Computed properties of SrScAgS3 (Cmcm)

This crystal was derived from SrLaAgSe3 (Cmcm) by replacing La by Sc, then replacing Se by S.

Our DFT code relaxed the cell in r2SCAN, with our DFT code's soft PAW datasets, plane waves to 500 eV, Gaussian smearing of 0.02 eV. That geometry also served for G0W0@HSE06 (VASP). A copy was also relaxed with PBEsol (our DFT code).

Computing times, on virtual CPUs of a shared AMD EPYC server
Method | k-points | One run
r2SCAN (our DFT code) | 7×7×3 | 81 s on 1 CPU
PBEsol (our DFT code) | 7×7×3 | 48 s on 1 CPU
MS0 (VASP) | 7×7×3 | not given
r2SCANh (our DFT code) | 4×4×2 | 61 s on 2 CPUs
HSE06 (our DFT code) | 4×4×2 | 47 s on 2 CPUs
G0W0@HSE06 (VASP) | 3×3×1 | not given
evGW@r2SCAN (VASP) | 3×3×1 | not given
One run is the wall time to compute the 12-atom cell from scratch, at fixed geometry with those k-points, plus any analysis of its bands, orbitals and charges, which differs between methods. Semilocal runs correct the energies, forces and stresses of r2SCANh (our DFT code) and HSE06 (our DFT code) for a coarse k-mesh, and a single run's time leaves them out.

The G0W0@HSE06 gap is rough, as its basis and k-mesh aren't fully converged. The formation energy's elemental references include the S8 molecule.

Band gap (eV): r2SCAN gives 1.63, G0W0@HSE06 gives 2.85, PBEsol gives 1.19
Formation energy (eV/atom): r2SCAN gives −1.739, PBEsol gives −1.561
Volume per atom (Å³): r2SCAN gives 21.49, PBEsol gives 20.59
Mean static permittivity: r2SCAN gives 28.3, PBEsol gives 26.3
Bulk modulus (GPa): PBEsol gives 63
Harmonic-mean electron mass (m_e): r2SCAN gives 0.885, PBEsol gives 0.813

In r2SCAN the gap is indirect; the valence edge is mainly S p; the conduction edge is mainly Sc d. evGW@r2SCAN tends to overestimate gaps. The self-consistent evGW@r2SCAN in the program VASP gives a band gap of 3.28 eV. Local-orbital BLYP in the program SIESTA disagrees on the volume per atom, giving 23.01 Å³.

At 0 K, r2SCAN finds no imaginary vibration at the zone centre.

Orthorhombic, Cmcm (No. 63), with a = 3.935 Å, b = 13.128 Å, c = 9.983 Å
S 4c (0, 0.0828, 3/4), 8f (0, 0.6340, 0.044)
Sr 4c (0, 0.2508, 1/4)
Ag 4c (0, 0.5331, 1/4)
Sc 4a (0, 0, 0)